Crystal record: PtPdCd (C2/m)

PtPdCd was derived from PtPdIn (C2/m) by replacing In by Cd.

Our DFT code relaxed the cell in r2SCAN, with our DFT code's soft PAW datasets, plane waves to 500 eV, Gaussian smearing of 0.1 eV. That geometry also served for optB86b-vdW (VASP). A copy was also relaxed with PBEsol (our DFT code) and the machine-learned potential PET-OMat-S.

Computing times, on virtual CPUs of a shared AMD EPYC server
Method | k-points | One run
r2SCAN (our DFT code) | 10×10×7 | 2.3 min on 1 CPU
PBEsol (our DFT code) | 10×10×7 | 60 s on 1 CPU
optB86b-vdW (VASP) | 10×10×7 | not given
PET-OMat-S | n/a | 1 s on 1 CPU
One run is the wall time to compute the 6-atom cell from scratch, at fixed geometry with those k-points, plus any analysis of its bands, orbitals and charges, which differs between methods.

The density of states is a broadened average over interpolated bands, and can be 20% or more from the value at the Fermi level itself.

Property | Method and value
Volume per atom (Å³) | r2SCAN gives 16.31, PBEsol gives 15.93, PET-OMat-S gives 16.82
Bulk modulus (GPa) | PBEsol gives 178, PET-OMat-S gives 146
Density of states at E_F (states/eV per atom) | r2SCAN gives 0.48, PBEsol gives 0.56, optB86b-vdW gives 0.55
Shear modulus (GPa) | PBEsol gives 53, PET-OMat-S gives 44
Debye temperature from elasticity (K) | PBEsol gives 257, PET-OMat-S gives 234
Highest phonon at Γ (cm⁻¹) | r2SCAN gives 190, PBEsol gives 198, PET-OMat-S gives 183

It has no band gap in r2SCAN, and the states at the Fermi level are mainly Pt d and Pd d.

At 0 K, r2SCAN finds no imaginary vibration at the zone centre.

Monoclinic, C2/m (No. 12), with a = 8.639 Å, b = 4.182 Å, c = 5.574 Å, β = 103.6°
Pd 4i (0.332, 0, 0.172)
Cd 4i (0.661, 0, 0.318)
Pt 2a (0, 0, 0), 2c (0, 0, 1/2)